Relaxed structures: AgCu2Al3

One point defect at a time was put into AgCu2Al3: Al vacancy (next to 4 Ag, 6 Al and 2 Cu); Ag vacancy. The perfect cell has 36 atoms. Its lattice was held, and the atoms relaxed.

AgCu2Al3 (P2/m), relaxed in PBEsol (VASP):
{"group": "P2/m", "cell": {"a": 4.473, "b": 2.822, "c": 6.757, "beta": 90.15}, "sites": [["Ag", "1g", 0.5, 0, 0.5], ["Al", "1f", 0, 0.5, 0.5], ["Al", "2m", 0.197, 0, 0.1523], ["Cu", "2n", 0.3093, 0.5, 0.8403]]}

A neutral Al vacancy (next to 4 Ag, 6 Al and 2 Cu) in AgCu2Al3 (P2/m), 36-atom cell, relaxed in PBEsol (VASP):
{"group": "P2/m", "cell": {"a": 8.094, "b": 8.466, "c": 8.113, "beta": 113.0}, "sites": [["Ag", "2m", 0.2506, 0, 0.7522], ["Ag", "4o", 0.2457, 0.3358, 0.7427], ["Al", "1e", 0.5, 0.5, 0], ["Al", "2j", 0.5, 0.1675, 0], ["Al", "2k", 0, 0.1672, 0.5], ["Al", "2m", 0.0737, 0, 0.2235], ["Al", "2m", 0.4248, 0, 0.2742], ["Al", "4o", 0.0753, 0.3368, 0.235], ["Al", "4o", 0.4239, 0.3342, 0.2698], ["Cu", "2n", 0.1736, 0.5, 0.0086], ["Cu", "2n", 0.3305, 0.5, 0.4845], ["Cu", "4o", 0.1745, 0.171, 0.0169], ["Cu", "4o", 0.3234, 0.1698, 0.4847]]}

A neutral Ag vacancy in AgCu2Al3 (P2/m), 36-atom cell, relaxed in PBEsol (VASP):
{"group": "P2/m", "cell": {"a": 8.094, "b": 8.466, "c": 8.113, "beta": 113.0}, "sites": [["Ag", "1c", 0, 0, 0.5], ["Ag", "2j", 0.5, 0.3308, 0], ["Ag", "2k", 0, 0.3295, 0.5], ["Al", "2m", 0.179, 0, 0.0236], ["Al", "2m", 0.3248, 0, 0.4795], ["Al", "2n", 0.2496, 0.5, 0.7482], ["Al", "4o", 0.1761, 0.3314, 0.0226], ["Al", "4o", 0.2604, 0.16, 0.7607], ["Al", "4o", 0.3252, 0.3338, 0.4786], ["Cu", "2n", 0.0729, 0.5, 0.2327], ["Cu", "2n", 0.4249, 0.5, 0.265], ["Cu", "4o", 0.0765, 0.1676, 0.2364], ["Cu", "4o", 0.4259, 0.1657, 0.2659]]}
